Relaxed structures: W3Mo5

One point defect at a time was put into W3Mo5: W-on-Mo antisite (site 1 of 4); H interstitial. The perfect cell has 32 atoms. Its lattice was held, and the atoms relaxed.

W3Mo5 (P4mm), relaxed in r2SCAN:
{"group": "P4mm", "cell": {"a": 4.466, "c": 6.314}, "sites": [["Mo", "1a", 0, 0, 0.4997], ["Mo", "1b", 0.5, 0.5, 0.0004], ["Mo", "1b", 0.5, 0.5, 0.4993], ["Mo", "2c", 0, 0.5, 0.2503], ["W", "1a", 0, 0, 0.001], ["W", "2c", 0, 0.5, 0.7495]]}

W3Mo5 (P4mm), relaxed in PBEsol:
{"group": "P4mm", "cell": {"a": 4.441, "c": 6.273}, "sites": [["Mo", "1a", 0, 0, 0.4996], ["Mo", "1b", 0.5, 0.5, 0.0005], ["Mo", "1b", 0.5, 0.5, 0.4992], ["Mo", "2c", 0, 0.5, 0.2503], ["W", "1a", 0, 0, 0.0012], ["W", "2c", 0, 0.5, 0.7494]]}

A neutral W-on-Mo antisite (site 1 of 4) in W3Mo5 (P4mm), 32-atom cell, relaxed in r2SCAN:
{"group": "I4mm", "cell": {"a": 8.932, "c": 12.629}, "sites": [["Mo", "2a", 0, 0, 0.0004], ["Mo", "2a", 0, 0, 0.5003], ["Mo", "2a", 0, 0, 0.7497], ["Mo", "4b", 0, 0.5, 0.0003], ["Mo", "4b", 0, 0.5, 0.2497], ["Mo", "8c", 0.25, 0.25, 0.5002], ["Mo", "8d", 0, 0.25, 0.6249], ["Mo", "8d", 0, 0.2502, 0.1248], ["W", "2a", 0, 0, 0.2496], ["W", "8c", 0.2499, 0.2499, 0.2495], ["W", "8d", 0, 0.25, 0.8752], ["W", "8d", 0, 0.2502, 0.3754]]}

A neutral W-on-Mo antisite (site 1 of 4) in W3Mo5 (P4mm), 32-atom cell, relaxed in PBEsol:
{"group": "I4mm", "cell": {"a": 8.882, "c": 12.546}, "sites": [["Mo", "2a", 0, 0, 0.0004], ["Mo", "2a", 0, 0, 0.5004], ["Mo", "2a", 0, 0, 0.7497], ["Mo", "4b", 0, 0.5, 0.0004], ["Mo", "4b", 0, 0.5, 0.2497], ["Mo", "8c", 0.25, 0.25, 0.5002], ["Mo", "8d", 0, 0.2499, 0.6249], ["Mo", "8d", 0, 0.2502, 0.1247], ["W", "2a", 0, 0, 0.2496], ["W", "8c", 0.25, 0.25, 0.2494], ["W", "8d", 0, 0.2499, 0.8753], ["W", "8d", 0, 0.2503, 0.3754]]}

A neutral H interstitial in W3Mo5 (P4mm), 32-atom cell, relaxed in r2SCAN:
33
Lattice="4.4662 4.4662 6.3144 -4.4662 4.4662 -6.3144 -4.4662 4.4662 6.3144" pbc="T T T"
W -2.258 4.447 -1.638
W -4.485 6.674 -1.622
Mo -2.254 6.683 -0.046
Mo -0.018 2.206 1.531
Mo -2.26 4.448 1.531
H 0.562 5.029 1.536
Mo -4.479 6.686 1.531
Mo -0.042 6.749 1.53
Mo -6.713 8.919 1.531
Mo -2.253 8.922 1.532
Mo -2.254 6.683 3.107
Mo -4.486 8.912 3.104
Mo -0.02 8.923 3.113
Mo -0.039 4.427 3.168
W -2.258 4.448 4.692
W 2.217 4.448 4.687
W -4.485 6.674 4.676
W -0.018 6.684 4.687
W -2.249 8.914 4.682
W -4.484 11.15 4.682
W -4.503 8.895 6.22
W -0.02 4.446 6.28
Mo -2.249 6.679 6.268
Mo 2.212 6.678 6.27
W -0.007 8.914 6.27
Mo -2.245 11.154 6.263
Mo -0.01 6.679 7.846
Mo -2.183 8.891 7.844
Mo -2.25 6.679 9.422
Mo 2.212 6.678 9.419
Mo -0.009 8.913 9.428
Mo -2.247 11.152 9.425
W -0.019 8.925 12.584

A neutral H interstitial in W3Mo5 (P4mm), 32-atom cell, relaxed in PBEsol:
33
Lattice="4.4412 4.4412 6.2728 -4.4412 4.4412 -6.2728 -4.4412 4.4412 6.2728" pbc="T T T"
W -2.247 4.422 -1.629
W -4.46 6.635 -1.612
Mo -2.242 6.645 -0.047
Mo -0.018 2.195 1.521
Mo -2.246 4.423 1.521
H 0.567 5.008 1.532
Mo -4.455 6.647 1.521
Mo -0.045 6.717 1.519
Mo -6.676 8.869 1.521
Mo -2.24 8.872 1.521
Mo -0.041 4.4 3.15
Mo -2.242 6.645 3.087
Mo -4.462 8.861 3.084
Mo -0.02 8.875 3.094
W -4.46 6.635 4.644
W -2.248 4.422 4.661
W 2.205 4.423 4.655
W -0.018 6.646 4.655
W -2.236 8.864 4.651
W -4.459 11.087 4.651
W -0.02 4.421 6.238
Mo -2.237 6.64 6.226
Mo 2.2 6.641 6.228
W -4.479 8.845 6.179
W -0.006 8.863 6.228
Mo -2.234 11.09 6.223
Mo -0.01 6.643 7.794
Mo -2.166 8.838 7.792
Mo -2.237 6.641 9.359
Mo 2.199 6.641 9.357
Mo -0.007 8.863 9.367
Mo -2.236 11.088 9.361
W -0.019 8.877 12.5
